Relaxed structures: NbMo

In NbMo, every Nb atom was replaced by Ti, Ta or W. Each began in the structure of NbMo, and the atoms and the lattice relaxed within its symmetry.

WMo (Cmmm), held on the lattice of NbMo, relaxed in PBE:
{"group": "Cmmm", "cell": {"a": 3.228, "b": 4.601, "c": 4.526}, "sites": [["Mo", "2c", 0, 0.5, 0.5], ["W", "2a", 0, 0, 0]]}
